Crystal record: Zr2MoAu (P4/mmm)

This crystal was derived from Ti2MoAu (P4/mmm) by replacing Ti by Zr.

Structure relaxed by r2SCAN in our DFT code. Relaxed separately: the hybrid HSE06 (our DFT code).

Computing times, on virtual CPUs of a shared AMD EPYC server
Method | k-points | One run
r2SCAN (our DFT code) | 11×11×6 | 28 s on 1 CPU
OFR2 (VASP) | 11×11×6 | not given
TPSS (VASP) | 11×11×6 | not given
HSE06 (our DFT code) | 9×9×5 | 23 s on 4 CPUs
One run is the wall time to compute the 4-atom cell from scratch, at fixed geometry with those k-points, plus any analysis of its bands, orbitals and charges, which differs between methods.

The plasma energy is the unscreened one, from the bands' slopes on the Fermi surface, which was sampled on a fine grid of its own, and not on the k-mesh. It is not the plasmon's energy, which is shifted by transitions between bands. Among metals that have been measured, Drude fits to optical data mostly come within 10% of such values for simple and noble metals. They are up to about 40% lower for transition metals and their compounds, and lower still for strongly correlated ones. The mean over directions is a root mean square. Spin-orbit coupling can matter with Au: in tests on metals with 5d elements, it lowered the plasma energy by 5% typically and 17% at most. The resistivity is only the part that phonons cause in a perfect, ordered crystal, by the Boltzmann equation with harmonic phonons and no thermal expansion. In tests, half of 74 compounds measured 1.1 to 2 times r2SCAN's value, or 1.2 to 2.1 times PBEsol's, in part from their defects. A quarter measured more, carbides often several times as much, and a few about a third less than was computed. Spin-orbit coupling is left out, and can matter with Au: in tests with Ta, W, Re, Ir and Pt, leaving it out put the resistivity 4 to 36% low. The mean over directions is the inverse of the mean conductivity, and is near a polycrystal's value. HSE06 tends to make a metal's bands too wide and its moments too large, so a GGA is often nearer to measurement.

data_Zr2MoAu
_symmetry_space_group_name_H-M 'P4/mmm'
_symmetry_Int_Tables_number 123
_cell_length_a 3.415
_cell_length_b 3.415
_cell_length_c 6.583
_cell_angle_alpha 90
_cell_angle_beta 90
_cell_angle_gamma 90
loop_
_atom_site_label
_atom_site_fract_x
_atom_site_fract_y
_atom_site_fract_z
Zr1 0 0 0.2356
Mo1 0.5 0.5 0
Au1 0.5 0.5 0.5

Property | r2SCAN | HSE06
Formation energy (eV/atom) | −0.372 | −0.345
Volume per atom (Å³) | 19.19 | 19.14
Resistivity from phonons at 300 K (mean over directions), in μΩ cm | 27.9 | n/a
Drude plasma energy (mean over directions), in eV | 4.68 | n/a

It has no band gap in r2SCAN, and the states at the Fermi level are mainly Zr d and Mo d. It has none in HSE06 either. The force field EAM has no result, as it relaxes the crystal to another structure.

At 0 K, r2SCAN finds no imaginary vibration in a supercell of 128 atoms.